Relaxed structures: Cu2SSe

The amount of Sb in Cu2SSe was varied, by putting it in place of one Se atom (site 2 of 3) in cells of 36 and 24 atoms. In each cell the atoms and the lattice relaxed.

Cu2SSe (P3m1), relaxed in PBEsol (Quantum ESPRESSO):
{"group": "P3m1", "cell": {"a": 3.796, "c": 16.815}, "sites": [["Cu", "1b", "1/3", "2/3", 0.0908], ["Cu", "1b", "1/3", "2/3", 0.3781], ["Cu", "1b", "1/3", "2/3", 0.7411], ["Cu", "1c", "2/3", "1/3", 0.2832], ["Cu", "1c", "2/3", "1/3", 0.6243], ["Cu", "1c", "2/3", "1/3", 0.8953], ["S", "1a", 0, 0, 0.0583], ["S", "1a", 0, 0, 0.9321], ["S", "1c", "2/3", "1/3", 0.7589], ["Se", "1a", 0, 0, 0.4297], ["Se", "1a", 0, 0, 0.5732], ["Se", "1b", "1/3", "2/3", 0.2349]]}

Sb substituting for Se (site 2 of 3) in Cu2SSe (P3m1), 11.1% Sb, relaxed in PBEsol (Quantum ESPRESSO):
{"group": "P31m", "cell": {"a": 6.579, "c": 16.968}, "sites": [["Cu", "3c", 0, 0.334, 0.1032], ["Cu", "3c", 0, 0.337, 0.7186], ["Cu", "3c", 0, 0.3612, 0.3691], ["Cu", "3c", 0, 0.6669, 0.9094], ["Cu", "3c", 0, 0.6685, 0.6247], ["Cu", "3c", 0, 0.6692, 0.2619], ["S", "1a", 0, 0, 0.0675], ["S", "1a", 0, 0, 0.9424], ["S", "2b", "1/3", "2/3", 0.0669], ["S", "2b", "1/3", "2/3", 0.9417], ["S", "3c", 0, 0.3353, 0.2376], ["Sb", "1a", 0, 0, 0.4195], ["Se", "1a", 0, 0, 0.5696], ["Se", "2b", "1/3", "2/3", 0.4308], ["Se", "2b", "1/3", "2/3", 0.5742], ["Se", "3c", 0, 0.6697, 0.7667]]}

Sb substituting for Se (site 2 of 3) in Cu2SSe (P3m1), 16.7% Sb, relaxed in PBEsol (Quantum ESPRESSO):
24
Lattice="1.8991 -3.2893 0 1.8991 3.2893 0 0 0 34.085" pbc="T T T"
S 0 0 0.874
Cu 1.899 1.096 1.427
Se 1.899 1.096 3.849
Cu 1.899 -1.096 4.645
Cu 1.899 1.096 6.251
Se 0 0 7.159
Sb 0 0 9.724
Cu 1.899 -1.096 10.953
Cu 1.899 1.096 12.611
S 1.899 -1.096 13.147
Cu 1.899 -1.096 15.425
S 0 0 16.025
S 0 0 18.148
Cu 1.899 1.096 18.696
Se 1.899 1.096 21.121
Cu 1.899 -1.096 21.934
Cu 1.899 1.096 23.531
Se 0 0 24.396
Se 0 0 26.809
Cu 1.899 -1.096 27.668
Cu 1.899 1.096 29.64
S 1.899 -1.096 29.929
Cu 1.899 -1.096 32.219
S 0 0 32.839
